Relaxed structures: NbMo3As4

Biaxial strain was applied to NbMo3As4 in the (001) plane. Positive strain is tensile. Indices refer to the conventional cell of the ordered crystal (Pm). The atoms and the rest of the lattice relaxed, so that the only stress is the imposed one.

NbMo3As4 (Pm), -1% biaxial strain in the (001) plane, relaxed in PBEsol:
{"group": "Pm", "cell": {"a": 5.927, "b": 3.344, "c": 6.495, "beta": 90.19}, "sites": [["As", "1a", 0.178, 0, 0.4384], ["As", "1a", 0.6911, 0, 0.0625], ["As", "1b", 0.3126, 0.5, 0.9296], ["As", "1b", 0.8133, 0.5, 0.5714], ["Mo", "1a", 0.0134, 0, 0.8164], ["Mo", "1a", 0.5107, 0, 0.6818], ["Mo", "1b", 0.9922, 0.5, 0.1863], ["Nb", "1b", 0.4887, 0.5, 0.3135]]}

NbMo3As4 (Pm), -0.5% biaxial strain in the (001) plane, relaxed in PBEsol:
{"group": "Pm", "cell": {"a": 5.957, "b": 3.361, "c": 6.463, "beta": 90.2}, "sites": [["As", "1a", 0.1788, 0, 0.4376], ["As", "1a", 0.692, 0, 0.0636], ["As", "1b", 0.3116, 0.5, 0.9287], ["As", "1b", 0.8127, 0.5, 0.5719], ["Mo", "1a", 0.0137, 0, 0.8169], ["Mo", "1a", 0.5115, 0, 0.6816], ["Mo", "1b", 0.9918, 0.5, 0.1856], ["Nb", "1b", 0.488, 0.5, 0.3142]]}

NbMo3As4 (Pm), +0.5% biaxial strain in the (001) plane, relaxed in PBEsol:
{"group": "Pm", "cell": {"a": 6.017, "b": 3.395, "c": 6.399, "beta": 90.2}, "sites": [["As", "1a", 0.1803, 0, 0.4358], ["As", "1a", 0.6939, 0, 0.0659], ["As", "1b", 0.3096, 0.5, 0.9268], ["As", "1b", 0.8116, 0.5, 0.5729], ["Mo", "1a", 0.0143, 0, 0.8176], ["Mo", "1a", 0.5129, 0, 0.6811], ["Mo", "1b", 0.9908, 0.5, 0.1843], ["Nb", "1b", 0.4866, 0.5, 0.3155]]}

NbMo3As4 (Pm), +1% biaxial strain in the (001) plane, relaxed in PBEsol:
{"group": "Pm", "cell": {"a": 6.047, "b": 3.412, "c": 6.368, "beta": 90.2}, "sites": [["As", "1a", 0.1811, 0, 0.4349], ["As", "1a", 0.6948, 0, 0.067], ["As", "1b", 0.3085, 0.5, 0.926], ["As", "1b", 0.8111, 0.5, 0.5734], ["Mo", "1a", 0.0145, 0, 0.818], ["Mo", "1a", 0.5136, 0, 0.6809], ["Mo", "1b", 0.9903, 0.5, 0.1837], ["Nb", "1b", 0.486, 0.5, 0.3161]]}

NbMo3As4 (Pm), +1% biaxial strain in the (001) plane, other dimensions held, relaxed in PBEsol:
{"group": "Pm", "cell": {"a": 6.047, "b": 3.412, "c": 6.431, "beta": 90.21}, "sites": [["As", "1a", 0.1813, 0, 0.4354], ["As", "1a", 0.6954, 0, 0.0666], ["As", "1b", 0.3083, 0.5, 0.9264], ["As", "1b", 0.8104, 0.5, 0.5734], ["Mo", "1a", 0.014, 0, 0.8177], ["Mo", "1a", 0.5128, 0, 0.6809], ["Mo", "1b", 0.9912, 0.5, 0.1842], ["Nb", "1b", 0.4867, 0.5, 0.3156]]}
